Relaxed structures: In6P2As3Sb

One point defect at a time was put into In6P2As3Sb: In-on-As antisite (site 2 of 2); Sb-on-As antisite (site 2 of 2); In vacancy (site 2 of 3). The perfect cell has 24 atoms. Its lattice was held, and the atoms relaxed.

In6P2As3Sb (P-4m2), relaxed in PBEsol:
{"group": "P-4m2", "cell": {"a": 4.31, "c": 18.231}, "sites": [["As", "1c", 0.5, 0.5, 0.5], ["As", "2f", 0.5, 0.5, 0.1786], ["In", "2g", 0, 0.5, 0.262], ["In", "2g", 0, 0.5, 0.5829], ["In", "2g", 0, 0.5, 0.9046], ["P", "2e", 0, 0, 0.3395], ["Sb", "1a", 0, 0, 0]]}

In6P2As3Sb (P-4m2), relaxed in r2SCAN+rVV10:
{"group": "P-4m2", "cell": {"a": 4.311, "c": 18.216}, "sites": [["As", "1c", 0.5, 0.5, 0.5], ["As", "2f", 0.5, 0.5, 0.1786], ["In", "2g", 0, 0.5, 0.2618], ["In", "2g", 0, 0.5, 0.5828], ["In", "2g", 0, 0.5, 0.9046], ["P", "2e", 0, 0, 0.3395], ["Sb", "1a", 0, 0, 0]]}

A neutral In-on-As antisite (site 2 of 2) in In6P2As3Sb (P-4m2), 24-atom cell, spin-polarized, relaxed in r2SCAN:
{"group": "I-42m", "cell": {"a": 6.121, "c": 36.609}, "sites": [["As", "2b", 0, 0, 0.5], ["As", "4e", 0, 0, 0.164], ["As", "4e", 0, 0, 0.3386], ["In", "2a", 0, 0, 0], ["In", "8i", 0.2434, 0.2434, 0.5456], ["In", "8i", 0.2451, 0.2451, 0.878], ["In", "8i", 0.246, 0.246, 0.7033], ["P", "8h", 0, 0.5, 0.084], ["Sb", "4d", 0, 0.5, 0.25]]}

A neutral In-on-As antisite (site 2 of 2) in In6P2As3Sb (P-4m2), 24-atom cell, spin-polarized, relaxed in PBEsol:
{"group": "I-42m", "cell": {"a": 6.096, "c": 36.462}, "sites": [["As", "2b", 0, 0, 0.5], ["As", "4e", 0, 0, 0.1638], ["As", "4e", 0, 0, 0.339], ["In", "2a", 0, 0, 0], ["In", "8i", 0.2428, 0.2428, 0.545], ["In", "8i", 0.2449, 0.2449, 0.8786], ["In", "8i", 0.2458, 0.2458, 0.7031], ["P", "8h", 0, 0.5, 0.0834], ["Sb", "4d", 0, 0.5, 0.25]]}

A neutral In-on-As antisite (site 2 of 2) in In6P2As3Sb (P-4m2), 24-atom cell, spin-polarized, relaxed in r2SCAN+rVV10:
{"group": "I-42m", "cell": {"a": 6.097, "c": 36.432}, "sites": [["As", "2b", 0, 0, 0.5], ["As", "4e", 0, 0, 0.1641], ["As", "4e", 0, 0, 0.3389], ["In", "2a", 0, 0, 0], ["In", "8i", 0.2432, 0.2432, 0.5454], ["In", "8i", 0.2447, 0.2447, 0.8781], ["In", "8i", 0.2455, 0.2455, 0.7032], ["P", "8h", 0, 0.5, 0.0838], ["Sb", "4d", 0, 0.5, 0.25]]}

A neutral Sb-on-As antisite (site 2 of 2) in In6P2As3Sb (P-4m2), 24-atom cell, relaxed in r2SCAN:
{"group": "I-42m", "cell": {"a": 6.121, "c": 36.609}, "sites": [["As", "2b", 0, 0, 0.5], ["As", "4e", 0, 0, 0.1627], ["As", "4e", 0, 0, 0.3392], ["In", "8i", 0.2403, 0.2403, 0.5439], ["In", "8i", 0.2463, 0.2463, 0.8793], ["In", "8i", 0.2472, 0.2472, 0.7029], ["P", "8h", 0, 0.5, 0.0824], ["Sb", "2a", 0, 0, 0], ["Sb", "4d", 0, 0.5, 0.25]]}

A neutral Sb-on-As antisite (site 2 of 2) in In6P2As3Sb (P-4m2), 24-atom cell, relaxed in PBEsol:
{"group": "I-42m", "cell": {"a": 6.096, "c": 36.462}, "sites": [["As", "2b", 0, 0, 0.5], ["As", "4e", 0, 0, 0.1627], ["As", "4e", 0, 0, 0.3393], ["In", "8i", 0.2403, 0.2403, 0.5439], ["In", "8i", 0.2459, 0.2459, 0.8794], ["In", "8i", 0.2467, 0.2467, 0.7028], ["P", "8h", 0, 0.5, 0.0823], ["Sb", "2a", 0, 0, 0], ["Sb", "4d", 0, 0.5, 0.25]]}

A neutral Sb-on-As antisite (site 2 of 2) in In6P2As3Sb (P-4m2), 24-atom cell, relaxed in r2SCAN+rVV10:
{"group": "I-42m", "cell": {"a": 6.097, "c": 36.432}, "sites": [["As", "2b", 0, 0, 0.5], ["As", "4e", 0, 0, 0.1628], ["As", "4e", 0, 0, 0.3393], ["In", "8i", 0.2402, 0.2402, 0.5439], ["In", "8i", 0.2459, 0.2459, 0.8793], ["In", "8i", 0.2467, 0.2467, 0.7028], ["P", "8h", 0, 0.5, 0.0824], ["Sb", "2a", 0, 0, 0], ["Sb", "4d", 0, 0.5, 0.25]]}

A neutral In vacancy (site 2 of 3) in In6P2As3Sb (P-4m2), 24-atom cell, relaxed in r2SCAN:
23
Lattice="-4.3285 4.3285 0 -4.3285 -4.3285 0 4.3285 0 18.3046" pbc="T T T"
Sb -0.431 -0.001 0.028
In -4.123 -2.007 1.624
In -4.123 2.006 1.624
As -1.986 -2.236 3.193
As -1.986 2.235 3.193
In -2.055 -0.001 4.691
In -6.434 -0.001 4.817
P -4.236 -0.001 6.188
P 0.041 -0.001 6.218
In -4.319 -2.158 7.661
In -4.319 2.157 7.661
As -2.173 -2.173 9.204
As -2.173 2.172 9.204
In -2.273 -0.001 10.748
In 2.1 -0.001 10.769
P -4.424 -0.001 12.236
P -0.111 -0.001 12.163
In -0.175 -2.112 13.674
In -0.175 2.111 13.674
As -2.345 -2.397 15.267
As -2.345 2.396 15.267
In -2.916 -0.001 16.047
Sb 1.013 -0.001 17.917

A neutral In vacancy (site 2 of 3) in In6P2As3Sb (P-4m2), 24-atom cell, relaxed in PBEsol:
23
Lattice="-4.3104 4.3104 0 -4.3104 -4.3104 0 4.3104 0 18.2309" pbc="T T T"
Sb -0.43 -0.001 0.025
In -4.118 -1.958 1.58
In -4.118 1.957 1.58
As -1.988 -2.227 3.15
As -1.988 2.225 3.15
In -2.048 -0.001 4.653
In -6.421 -0.001 4.783
P -4.223 -0.001 6.149
P 0.034 -0.001 6.19
In -4.302 -2.145 7.627
In -4.302 2.144 7.627
As -2.164 -2.166 9.178
As -2.164 2.165 9.178
In -2.256 -0.001 10.72
In 2.093 -0.001 10.75
P -0.109 -0.001 12.145
P -4.396 -0.001 12.215
In -0.164 -2.109 13.651
In -0.164 2.107 13.651
As -2.325 -2.419 15.255
As -2.325 2.418 15.255
In -2.906 -0.001 15.996
Sb 1.025 -0.001 17.746

A neutral In vacancy (site 2 of 3) in In6P2As3Sb (P-4m2), 24-atom cell, relaxed in r2SCAN+rVV10:
23
Lattice="-4.3112 4.3112 0 -4.3112 -4.3112 0 4.3112 0 18.2159" pbc="T T T"
Sb -0.452 -0.001 0.009
In -4.134 -1.99 1.597
In -4.134 1.989 1.597
As -2.002 -2.229 3.162
As -2.002 2.228 3.162
In -2.057 -0.001 4.653
In -6.422 -0.001 4.788
P -4.225 -0.001 6.15
P 0.029 -0.001 6.184
In -4.303 -2.148 7.623
In -4.303 2.147 7.623
As -2.162 -2.166 9.164
As -2.162 2.164 9.164
In -2.252 -0.001 10.702
In 2.104 -0.001 10.728
P -0.097 -0.001 12.118
P -4.39 -0.001 12.192
In -0.148 -2.104 13.627
In -0.148 2.103 13.627
As -2.306 -2.4 15.218
As -2.306 2.399 15.218
In -2.872 -0.001 15.988
Sb 0.974 -0.001 17.792
